Relaxed structures: NiSi2P3

A uniaxial stress strained NiSi2P3 along [100]. Positive strain is tensile. The atoms and the rest of the lattice relaxed, so that the only stress is the imposed one.

NiSi2P3 (Imm2), relaxed in HSE06 (our DFT code):
{"group": "Imm2", "cell": {"a": 3.481, "b": 11.079, "c": 5.313}, "sites": [["Ni", "2a", 0, 0, 0.0005], ["P", "2b", 0, 0.5, 0.7456], ["P", "4d", 0, 0.1629, 0.7581], ["Si", "4d", 0, 0.3348, 0.9902]]}

NiSi2P3 (Imm2), relaxed in LDA (CP2K):
{"group": "Imm2", "cell": {"a": 3.471, "b": 10.97, "c": 5.225}, "sites": [["Ni", "2a", 0, 0, 0.9998], ["P", "2b", 0, 0.5, 0.7393], ["P", "4d", 0, 0.1606, 0.7617], ["Si", "4d", 0, 0.3352, 0.9901]]}

NiSi2P3 (Imm2), +1% uniaxial strain along [100], relaxed in r2SCAN (our DFT code):
{"group": "Imm2", "cell": {"a": 3.543, "b": 11.078, "c": 5.267}, "sites": [["Ni", "2a", 0, 0, 0.0013], ["P", "2b", 0, 0.5, 0.7412], ["P", "4d", 0, 0.162, 0.7592], ["Si", "4d", 0, 0.3353, 0.9909]]}

NiSi2P3 (Imm2), +1% uniaxial strain along [100], relaxed in PBEsol (our DFT code):
{"group": "Imm2", "cell": {"a": 3.527, "b": 11.057, "c": 5.253}, "sites": [["Ni", "2a", 0, 0, 0.0006], ["P", "2b", 0, 0.5, 0.7392], ["P", "4d", 0, 0.1609, 0.761], ["Si", "4d", 0, 0.3352, 0.9905]]}

NiSi2P3 (Imm2), +1% uniaxial strain along [100], relaxed in LDA (CP2K):
{"group": "Imm2", "cell": {"a": 3.506, "b": 10.967, "c": 5.199}, "sites": [["Ni", "2a", 0, 0, 0.9992], ["P", "2b", 0, 0.5, 0.2622], ["P", "4d", 0, 0.1606, 0.2384], ["Si", "4d", 0, 0.3354, 0.0095]]}

NiSi2P3 (Imm2), +2% uniaxial strain along [100], relaxed in r2SCAN (our DFT code):
{"group": "Imm2", "cell": {"a": 3.578, "b": 11.073, "c": 5.242}, "sites": [["Ni", "2a", 0, 0, 0.9978], ["P", "2b", 0, 0.5, 0.2601], ["P", "4d", 0, 0.1619, 0.2409], ["Si", "4d", 0, 0.3354, 0.0087]]}

NiSi2P3 (Imm2), +2% uniaxial strain along [100], relaxed in PBEsol (our DFT code):
{"group": "Imm2", "cell": {"a": 3.562, "b": 11.051, "c": 5.226}, "sites": [["Ni", "2a", 0, 0, 0.0017], ["P", "2b", 0, 0.5, 0.7377], ["P", "4d", 0, 0.1608, 0.7608], ["Si", "4d", 0, 0.3354, 0.9909]]}

NiSi2P3 (Imm2), +2% uniaxial strain along [100], relaxed in LDA (CP2K):
{"group": "Imm2", "cell": {"a": 3.541, "b": 10.964, "c": 5.171}, "sites": [["Ni", "2a", 0, 0, 0.998], ["P", "2b", 0, 0.5, 0.2638], ["P", "4d", 0, 0.1606, 0.2385], ["Si", "4d", 0, 0.3356, 0.0092]]}

NiSi2P3 (Imm2), +3% uniaxial strain along [100], relaxed in r2SCAN (our DFT code):
{"group": "Imm2", "cell": {"a": 3.613, "b": 11.069, "c": 5.215}, "sites": [["Ni", "2a", 0, 0, 0.9968], ["P", "2b", 0, 0.5, 0.2615], ["P", "4d", 0, 0.1619, 0.2411], ["Si", "4d", 0, 0.3356, 0.0084]]}

NiSi2P3 (Imm2), +3% uniaxial strain along [100], relaxed in PBEsol (our DFT code):
{"group": "Imm2", "cell": {"a": 3.597, "b": 11.047, "c": 5.198}, "sites": [["Ni", "2a", 0, 0, 0.9972], ["P", "2b", 0, 0.5, 0.264], ["P", "4d", 0, 0.1608, 0.2393], ["Si", "4d", 0, 0.3356, 0.0088]]}

NiSi2P3 (Imm2), +3% uniaxial strain along [100], relaxed in HSE06 (our DFT code):
{"group": "Imm2", "cell": {"a": 3.584, "b": 11.049, "c": 5.25}, "sites": [["Ni", "2a", 0, 0, 0.9968], ["P", "2b", 0, 0.5, 0.2581], ["P", "4d", 0, 0.1627, 0.2428], ["Si", "4d", 0, 0.3351, 0.0084]]}

NiSi2P3 (Imm2), +3% uniaxial strain along [100], relaxed in LDA (CP2K):
{"group": "Imm2", "cell": {"a": 3.576, "b": 10.962, "c": 5.141}, "sites": [["Ni", "2a", 0, 0, 0.0032], ["P", "2b", 0, 0.5, 0.7345], ["P", "4d", 0, 0.1605, 0.7614], ["Si", "4d", 0, 0.3358, 0.9911]]}

NiSi2P3 (Imm2), +3% uniaxial strain along [100], other dimensions held, relaxed in r2SCAN (our DFT code):
{"group": "Imm2", "cell": {"a": 3.613, "b": 11.083, "c": 5.29}, "sites": [["Ni", "2a", 0, 0, 0.9965], ["P", "2b", 0, 0.5, 0.2606], ["P", "4d", 0, 0.1618, 0.2418], ["Si", "4d", 0, 0.3354, 0.0083]]}

NiSi2P3 (Imm2), +3% uniaxial strain along [100], other dimensions held, relaxed in PBEsol (our DFT code):
{"group": "Imm2", "cell": {"a": 3.597, "b": 11.064, "c": 5.278}, "sites": [["Ni", "2a", 0, 0, 0.9971], ["P", "2b", 0, 0.5, 0.2631], ["P", "4d", 0, 0.1607, 0.2399], ["Si", "4d", 0, 0.3354, 0.0086]]}

NiSi2P3 (Imm2), +3% uniaxial strain along [100], other dimensions held, relaxed in LDA (CP2K):
{"group": "Imm2", "cell": {"a": 3.576, "b": 10.972, "c": 5.224}, "sites": [["Ni", "2a", 0, 0, 0.9968], ["P", "2b", 0, 0.5, 0.2646], ["P", "4d", 0, 0.1604, 0.2393], ["Si", "4d", 0, 0.3356, 0.0086]]}
